Orthorhombic LaCeIr2Ga6 from first principles

LaCeIr2Ga6 was built from CeIrGe3 (I4mm) by replacing Ge by Ga, then replacing 50% of the Ce by La in an ordered pattern.

Structure relaxed by r2SCAN in our DFT code. Also run on that structure: the hybrid HSE06 (our DFT code). Relaxed separately: PBEsol (VASP) and the machine-learned potential PET-OMat-S.

Computing times, on virtual CPUs of a shared AMD EPYC server
Method | k-points | One run
r2SCAN (our DFT code) | 6×5×6 | 3 min on 2 CPUs
r2SCAN (GPAW) | 6×5×6 | not given
PBEsol (VASP) | 6×5×6 | not given
rMS-RPBEl (VASP) | 6×5×6 | not given
SCAN (GPAW) | 6×5×6 | not given
HSE06 (our DFT code) | 6×5×6 | 28 min on 8 CPUs
PET-OMat-S | n/a | under 1 s on 1 CPU
One run is the wall time to compute the 10-atom cell from scratch, at fixed geometry with those k-points, plus any analysis of its bands, orbitals and charges, which differs between methods.

HSE06 tends to make a metal's bands too wide and its moments too large, so a GGA is often nearer to measurement. The density of states is a broadened average over interpolated bands, and can be 20% or more from the value at the Fermi level itself.

data_LaCeIr2Ga6
_symmetry_space_group_name_H-M 'Amm2'
_symmetry_Int_Tables_number 38
_cell_length_a 6.071
_cell_length_b 6.074
_cell_length_c 10.546
_cell_angle_alpha 90
_cell_angle_beta 90
_cell_angle_gamma 90
loop_
_atom_site_label
_atom_site_fract_x
_atom_site_fract_y
_atom_site_fract_z
Ga1 0 0 0.418
Ga2 0.5 0 0.9214
Ga3 0.2535 0.2536 0.2678
La1 0 0 0.0152
Ce1 0.5 0 0.5085
Ir1 0.5 0 0.1499
Ir2 0 0 0.6481

Property | r2SCAN | HSE06 | PBEsol | PET-OMat-S
Formation energy (eV/atom) | −0.709 | n/a | −0.635 | −0.638
Volume per atom (Å³) | 19.44 | n/a | 19.01 | 19.95
Bulk modulus (GPa) | n/a | n/a | n/a | 84
Density of states within 0.4 eV of E_F (states/eV per atom) | 1.06 | 0.56 | 1.23 | n/a

It has no band gap in r2SCAN. It has none in HSE06 either. In GPAW, r2SCAN gives a density of states within 0.4 eV of E_F of 1.21 states/eV per atom.

At 0 K, PET-OMat-S finds no imaginary vibration in a supercell of 80 atoms. Its r2SCAN energy of mixing from CeIrGa3 and LaIrGa3 in the I4mm structure is +5 meV/atom.